Crystal record: In8Ga4Sb9P3 (Fmm2)

This crystal was derived from In2GaN3 (P-4m2; itself made from InN by substitution) by replacing N by P, then replacing 75% of the P by Sb in an ordered pattern.

Method
Our DFT code relaxed the cell in r2SCAN, with our DFT code's soft PAW datasets, plane waves to 500 eV, Gaussian smearing of 0.02 eV. That geometry also served for the hybrid HSE06 (our DFT code). A copy was also relaxed with PBEsol (our DFT code).

Computing times, on virtual CPUs of a shared AMD EPYC server
Method | k-points | One run
r2SCAN (our DFT code) | 4×4×4 | 3.2 min on 2 CPUs
r2SCAN (VASP) | 4×4×4 | not given
PBEsol (our DFT code) | 4×4×4 | 2.2 min on 2 CPUs
HSE06 (our DFT code) | 3×3×3 | 1.7 min on 8 CPUs
HISS+SOC (our DFT code) | 3×3×3 | 7.3 min on 16 CPUs
One run is the wall time to compute the 24-atom cell from scratch, at fixed geometry with those k-points, plus any analysis of its bands, orbitals and charges, which differs between methods. Semilocal runs correct the energies, forces and stresses of HSE06 (our DFT code) and HISS+SOC (our DFT code) for a coarse k-mesh, and a single run's time leaves them out.

Spin-orbit coupling is left out of the properties listed below, though the crystal holds Sb. The formation energy's elemental references include orthorhombic P. The HSE06 k-mesh is coarse, which can put its gap about 0.1 eV off.

Structure
Orthorhombic, Fmm2 (No. 42), with a = 8.808 Å, b = 8.844 Å, c = 37.536 Å
Sb 8b (1/4, 1/4, 0.3692), 4a (0, 0, 0.4563), 8b (1/4, 1/4, 0.0434), 4a (0, 0, 0.1305), 8b (1/4, 1/4, 0.2062), 4a (0, 0, 0.7933)
P 4a (0, 0, 0.9565), 4a (0, 0, 0.6308), 4a (0, 0, 0.2939)
Ga 8d (0.231, 0, 0.3295), 8d (0.269, 0, 0.1665)
In 8c (0, 0.232, 0.2522), 8c (0, 0.268, 0.4152), 8d (0.267, 0, 0.4979), 8c (0, 0.267, 0.0892)

Properties
Band gap (eV): r2SCAN gives 0.16, HSE06 gives 0.44, PBEsol gives 0.00
Formation energy (eV/atom): r2SCAN gives −0.244, PBEsol gives −0.100
Volume per atom (Å³): r2SCAN gives 30.46, PBEsol gives 30.02
Harmonic-mean electron mass (m_e): HSE06 gives 0.033

The r2SCAN gap is so narrow that the bands may be crossed or inverted.

Stability
At 0 K, the machine-learned potential PET-OMAD-S finds no imaginary vibration at the zone centre. Its r2SCAN energy of mixing from In2GaP3 and In2GaSb3 in the P-4m2 structure is +25 meV/atom.